Cubic Ir7Ni from first principles

The starting structure is a calculated one from the Alexandria database (agm002349131).

Method
We optimised the atoms and lattice with plane-wave PBEsol in VASP, keeping the symmetry. We then ran r2SCAN (VASP) and OFR2 (VASP) on the result. For comparison we relaxed it with the machine-learned potential PET-OMat-S.

Computing times, on virtual CPUs of a shared Intel Xeon server
Method | k-points | One run
PBEsol (VASP) | 9×9×9 | not given
r2SCAN (VASP) | 9×9×9 | not given
OFR2 (VASP) | 9×9×9 | not given
PET-OMat-S | n/a | under 1 s on 1 CPU
PBEsol+DMFT (w2dynamics) | 8×8×8 | 24 min on 2 CPUs
One run is the wall time to compute the 8-atom cell from scratch, at fixed geometry with those k-points, plus any analysis of its bands, orbitals and charges, which differs between methods. DMFT's k-points and times are for primitive cells, which can have fewer atoms, and one run covers its bands and all the iterations of its loop.

OFR2 is an orbital-free form of r2SCAN, made for metals, which takes the density's Laplacian in place of the kinetic energy density. The density of states is a broadened average over interpolated bands, and can be 20% or more from the value at the Fermi level itself. Bulk Ir7Ni was computed with parallel spins. At its relaxed geometry under PBEsol, the lower of two antiparallel starts ends about 70 meV per magnetic atom higher, and no other order was tried. The k-mesh alone can make changes of about 3% in the density of states, so its trend here is hardly resolved.

Structure
data_Ir7Ni
_symmetry_space_group_name_H-M 'Fm-3m'
_symmetry_Int_Tables_number 225
_cell_length_a 7.607
_cell_length_b 7.607
_cell_length_c 7.607
_cell_angle_alpha 90
_cell_angle_beta 90
_cell_angle_gamma 90
loop_
_atom_site_label
_atom_site_fract_x
_atom_site_fract_y
_atom_site_fract_z
Ni1 0 0 0
Ir1 0 0 0.5
Ir2 0 0.25 0.25

Properties
Formation energy (eV/atom): PBEsol gives 0.044, PET-OMat-S gives 0.038
Spin moment per atom (μB): PBEsol gives 0.25, r2SCAN gives 0.32, OFR2 gives 0.27
Volume per atom (Å³): PBEsol gives 13.76, PET-OMat-S gives 14.17
Bulk modulus (GPa): PBEsol gives 364, PET-OMat-S gives 309
Density of states at E_F (states/eV per atom): PBEsol gives 1.11, r2SCAN gives 0.80, OFR2 gives 0.99
Shear modulus (GPa): PBEsol gives 210, PET-OMat-S gives 175
Debye temperature from elasticity (K): PBEsol gives 435, PET-OMat-S gives 399

It has no band gap in PBEsol, and the states at the Fermi level are mainly Ir d. Dynamical mean-field theory (PBEsol+DMFT in w2dynamics; U = 8.5 eV and J = 0.93 eV on Ni d) describes the paramagnet at 600 K. Such results depend on U and J. The paramagnet is a Fermi liquid. It has a mass enhancement of 1.2 and no large unscreened d moment.

Stability
At 0 K, PBEsol finds no imaginary vibration at the zone centre. In PBEsol it is unstable against its elements.